Relaxed structures: ScNi2P2

One point defect at a time was put into ScNi2P2: Ni-on-Sc antisite; Ni vacancy; Sc-on-Ni antisite. The perfect cell has 25 atoms. Its lattice was held, and the atoms relaxed.

ScNi2P2 (I4/mmm), relaxed in PBEsol:
{"group": "I4/mmm", "cell": {"a": 3.709, "c": 9.235}, "sites": [["Ni", "4d", 0, 0.5, 0.25], ["P", "4e", 0, 0, 0.3812], ["Sc", "2a", 0, 0, 0]]}

A neutral Ni-on-Sc antisite in ScNi2P2 (I4/mmm), 25-atom cell, relaxed in r2SCAN:
25
Lattice="-1.8675 5.6026 4.6237 -5.6026 -1.8675 4.6237 1.8675 -5.6026 4.6237" pbc="T T T"
Ni -0.004 -1.935 2.327
Ni -1.866 -0.056 2.304
P -0.006 -0.058 3.525
Sc -1.86 -1.95 4.621
Sc -1.912 1.813 4.621
P -3.749 -3.76 5.706
P -0.001 -3.783 5.734
P -0.006 -0.058 5.717
P -3.745 -0.048 5.735
P -3.725 3.692 5.711
Ni -1.879 -3.793 6.949
Ni -3.733 -1.915 6.93
Ni -0.004 -1.935 6.915
Ni -1.866 -0.056 6.938
Ni -3.746 1.81 6.917
Ni -5.608 -0.032 7.033
P -1.877 -5.65 8.131
P -1.869 1.819 8.132
P -1.858 -1.911 8.155
P -5.617 1.842 8.16
Ni -3.741 -6.354 9.245
Sc -3.75 -3.705 9.245
Sc -3.699 -0.051 9.245
Ni -5.608 -0.032 11.457
Ni -3.733 -1.915 11.56

A neutral Ni-on-Sc antisite in ScNi2P2 (I4/mmm), 25-atom cell, relaxed in PBEsol:
25
Lattice="-1.8547 5.5641 4.6176 -5.5641 -1.8547 4.6176 1.8547 -5.5641 4.6176" pbc="T T T"
Ni -0.004 -1.919 2.32
Ni -1.851 -0.052 2.295
P -0.005 -0.055 3.522
Sc -1.844 -1.93 4.615
Sc -1.896 1.794 4.615
P -0.001 -3.754 5.722
P -3.726 -3.732 5.696
P -0.005 -0.055 5.708
P -3.716 -0.042 5.724
P -3.701 3.667 5.701
Ni -1.867 -3.763 6.935
Ni -3.71 -1.897 6.916
Ni -0.004 -1.919 6.91
Ni -1.851 -0.052 6.935
Ni -3.721 1.801 6.913
Ni -5.57 -0.029 7.013
P -1.862 -5.606 8.124
P -1.846 -1.898 8.147
P -1.856 1.811 8.126
P -5.58 1.832 8.152
Ni -3.711 -6.364 9.233
Sc -3.727 -3.683 9.233
Sc -3.68 -0.052 9.233
Ni -3.71 -1.897 11.549
Ni -5.57 -0.029 11.453

A neutral Ni vacancy in ScNi2P2 (I4/mmm), 25-atom cell, relaxed in r2SCAN:
{"group": "I-4", "cell": {"a": 8.352, "c": 9.247}, "sites": [["Ni", "2d", 0, 0.5, 0.75], ["Ni", "8g", 0.0989, 0.7987, 0.2517], ["Ni", "8g", 0.103, 0.8022, 0.7503], ["P", "4e", 0, 0, 0.3815], ["P", "8g", 0.0951, 0.3085, 0.1203], ["P", "8g", 0.0995, 0.298, 0.8798], ["Sc", "2a", 0, 0, 0], ["Sc", "8g", 0.0981, 0.304, 0.4978]]}

A neutral Ni vacancy in ScNi2P2 (I4/mmm), 25-atom cell, relaxed in PBEsol:
{"group": "I-4", "cell": {"a": 8.294, "c": 9.235}, "sites": [["Ni", "2d", 0, 0.5, 0.75], ["Ni", "8g", 0.0993, 0.799, 0.2515], ["Ni", "8g", 0.1034, 0.8022, 0.7508], ["P", "4e", 0, 0, 0.3815], ["P", "8g", 0.0939, 0.311, 0.1214], ["P", "8g", 0.0992, 0.2981, 0.8808], ["Sc", "2a", 0, 0, 0], ["Sc", "8g", 0.0989, 0.3027, 0.4986]]}

A neutral Sc-on-Ni antisite in ScNi2P2 (I4/mmm), 25-atom cell, relaxed in r2SCAN:
{"group": "I-4", "cell": {"a": 8.352, "c": 9.247}, "sites": [["Ni", "2d", 0, 0.5, 0.75], ["Ni", "8g", 0.0989, 0.7997, 0.2519], ["Ni", "8g", 0.0999, 0.8052, 0.7501], ["P", "4e", 0, 0, 0.3835], ["P", "8g", 0.1021, 0.2988, 0.8711], ["P", "8g", 0.1051, 0.2873, 0.1048], ["Sc", "2a", 0, 0, 0], ["Sc", "2c", 0, 0.5, 0.25], ["Sc", "8g", 0.0951, 0.299, 0.5084]]}

A neutral Sc-on-Ni antisite in ScNi2P2 (I4/mmm), 25-atom cell, relaxed in PBEsol:
{"group": "I-4", "cell": {"a": 8.294, "c": 9.235}, "sites": [["Ni", "2d", 0, 0.5, 0.75], ["Ni", "8g", 0.0992, 0.7999, 0.2521], ["Ni", "8g", 0.0997, 0.8051, 0.7497], ["P", "4e", 0, 0, 0.3838], ["P", "8g", 0.1018, 0.299, 0.8718], ["P", "8g", 0.105, 0.2872, 0.1052], ["Sc", "2a", 0, 0, 0], ["Sc", "2c", 0, 0.5, 0.25], ["Sc", "8g", 0.0954, 0.2998, 0.5074]]}
